Relaxed structures: ZrTiO4

Films of ZrTiO4 with (100) faces were cut to different thicknesses. Each has the bulk's composition, and bare surfaces. Indices refer to the conventional cell of the ordered crystal (P21). The in-plane lattice was held at the bulk's, and all atoms relaxed.

ZrTiO4 (P21), relaxed in LDA (Quantum ESPRESSO):
{"group": "P2_1", "cell": {"a": 4.904, "b": 5.025, "c": 5.064, "beta": 99.16}, "sites": [["O", "2a", 0.0592, 0.1708, 0.5724], ["O", "2a", 0.0954, 0.3636, 0.0923], ["O", "2a", 0.4394, 0.7309, 0.7192], ["O", "2a", 0.4498, 0.7533, 0.2447], ["Ti", "2a", 0.2749, 0.4448, 0.4625], ["Zr", "2a", 0.2813, 0.0366, 0.9588]]}

The (100) surface of ZrTiO4 (P21), 4.8 Å film, relaxed in LDA (Quantum ESPRESSO):
12
Lattice="5.0248 0 0 0 5.0644 0 0 0 17.269" pbc="T T F"
O 3.928 1.956 6.59
O 3.377 4.408 6.672
Zr 4.679 0.412 7.609
Ti 2.954 2.937 7.69
O 1.381 1.774 8.175
O 1.268 4.222 8.213
O 3.78 1.623 9.056
O 3.893 4.071 9.094
Ti 0.442 2.908 9.579
Zr 2.166 0.369 9.66
O 0.865 1.438 10.597
O 1.415 3.889 10.679

The (100) surface of ZrTiO4 (P21), 9.7 Å film, relaxed in LDA (Quantum ESPRESSO):
24
Lattice="5.0248 0 0 0 5.0644 0 0 0 22.1102" pbc="T T F"
O 3.911 1.959 6.557
O 3.307 4.43 6.671
Zr 4.698 0.407 7.57
Ti 2.922 2.927 7.668
O 1.36 1.753 8.26
O 1.227 4.174 8.328
O 3.801 1.613 8.988
O 3.892 4.064 9.006
Zr 2.28 0.342 9.681
Ti 0.335 2.9 9.707
O 0.754 1.221 10.629
O 1.661 3.649 10.738
O 4.173 2.977 11.372
O 3.267 0.341 11.481
Zr 4.793 1.22 12.429
Ti 2.848 3.726 12.403
O 1.379 2.562 13.104
O 1.289 5.013 13.122
O 3.739 2.452 13.782
O 3.873 4.873 13.85
Ti 0.41 3.699 14.442
Zr 2.186 1.155 14.54
O 0.795 2.196 15.439
O 1.398 4.667 15.553

The (100) surface of ZrTiO4 (P21), 14.5 Å film, relaxed in LDA (Quantum ESPRESSO):
36
Lattice="5.0248 0 0 0 5.0644 0 0 0 26.9513" pbc="T T F"
O 3.905 1.946 6.551
O 3.299 4.418 6.668
Zr 4.695 0.395 7.565
Ti 2.914 2.912 7.661
O 1.358 1.737 8.253
O 1.216 4.159 8.336
O 3.798 1.603 8.982
O 3.88 4.054 8.999
Zr 2.283 0.329 9.679
Ti 0.318 2.893 9.709
O 0.743 1.201 10.614
O 1.651 3.637 10.75
O 4.169 2.972 11.352
O 3.232 0.354 11.491
Zr 4.835 1.206 12.418
Ti 2.824 3.715 12.391
O 1.362 2.552 13.182
O 1.253 4.965 13.219
O 3.765 2.442 13.732
O 3.875 4.855 13.77
Zr 2.322 1.136 14.534
Ti 0.311 3.692 14.56
O 0.72 1.988 15.46
O 1.657 4.435 15.599
O 4.163 3.77 16.201
O 3.255 1.141 16.337
Ti 2.83 4.514 17.242
Zr 4.796 2.013 17.272
O 1.286 0.739 17.97
O 1.368 3.353 17.952
O 3.728 3.248 18.616
O 3.87 0.605 18.698
Ti 0.401 4.494 19.29
Zr 2.182 1.947 19.386
O 0.787 2.989 20.283
O 1.393 0.396 20.4
